Relaxed structures: NiAl

The amount of Zn in NiAl was varied, by putting it in place of one Al atom in cells of 32, 16 and 8 atoms. In each cell the atoms and the lattice relaxed.

Zn substituting for Al in NiAl (Pm-3m), 6.25% Zn, relaxed in r2SCAN (VASP):
{"group": "Fm-3m", "cell": {"a": 11.445}, "sites": [["Al", "4b", 0, 0, 0.5], ["Al", "8c", 0.25, 0.25, 0.25], ["Al", "24d", 0, 0.25, 0.25], ["Al", "24e", 0, 0, 0.2492], ["Ni", "32f", 0.1249, 0.1249, 0.3751], ["Ni", "32f", 0.1261, 0.1261, 0.1261], ["Zn", "4a", 0, 0, 0]]}

Zn substituting for Al in NiAl (Pm-3m), 6.25% Zn, relaxed in PBEsol (VASP):
{"group": "Fm-3m", "cell": {"a": 11.447}, "sites": [["Al", "4b", 0, 0, 0.5], ["Al", "8c", 0.25, 0.25, 0.25], ["Al", "24d", 0, 0.25, 0.25], ["Al", "24e", 0, 0, 0.2489], ["Ni", "32f", 0.1248, 0.1248, 0.3752], ["Ni", "32f", 0.126, 0.126, 0.126], ["Zn", "4a", 0, 0, 0]]}

Zn substituting for Al in NiAl (Pm-3m), 12.5% Zn, relaxed in r2SCAN (VASP):
{"group": "Pm-3m", "cell": {"a": 5.72}, "sites": [["Al", "1b", 0.5, 0.5, 0.5], ["Al", "3c", 0, 0.5, 0.5], ["Al", "3d", 0, 0, 0.5], ["Ni", "8g", 0.2519, 0.2519, 0.2519], ["Zn", "1a", 0, 0, 0]]}

Zn substituting for Al in NiAl (Pm-3m), 12.5% Zn, relaxed in PBEsol (VASP):
{"group": "Pm-3m", "cell": {"a": 5.72}, "sites": [["Al", "1b", 0.5, 0.5, 0.5], ["Al", "3c", 0, 0.5, 0.5], ["Al", "3d", 0, 0, 0.5], ["Ni", "8g", 0.2517, 0.2517, 0.2517], ["Zn", "1a", 0, 0, 0]]}

Zn substituting for Al in NiAl (Pm-3m), 25% Zn, relaxed in r2SCAN (VASP):
{"group": "Im-3m", "cell": {"a": 5.721}, "sites": [["Al", "6b", 0, 0, 0.5], ["Ni", "8c", 0.25, 0.25, 0.25], ["Zn", "2a", 0, 0, 0]]}

Zn substituting for Al in NiAl (Pm-3m), 25% Zn, relaxed in PBEsol (VASP):
{"group": "Im-3m", "cell": {"a": 5.718}, "sites": [["Al", "6b", 0, 0, 0.5], ["Ni", "8c", 0.25, 0.25, 0.25], ["Zn", "2a", 0, 0, 0]]}

Zn substituting for Al in NiAl (Pm-3m), 25% Zn, relaxed in LDA (GPAW):
{"group": "Im-3m", "cell": {"a": 5.657}, "sites": [["Al", "6b", 0, 0, 0.5], ["Ni", "8c", 0.25, 0.25, 0.25], ["Zn", "2a", 0, 0, 0]]}
